Relaxed structures: PbSnCl4

In PbSnCl4, a fraction x of the Sn atoms was replaced by Ge. Every composition used one cell of 12 atoms with 2 of these sites, and the atoms and the lattice relaxed.

PbGeCl4 (C2/m), relaxed in PBE (Quantum ESPRESSO):
{"group": "C2/m", "cell": {"a": 8.431, "b": 4.874, "c": 8.295, "beta": 109.85}, "sites": [["Cl", "4i", 0.1197, 0, 0.3598], ["Cl", "4i", 0.1305, 0.5, 0.8914], ["Ge", "2a", 0, 0, 0], ["Pb", "2d", 0, 0.5, 0.5]]}
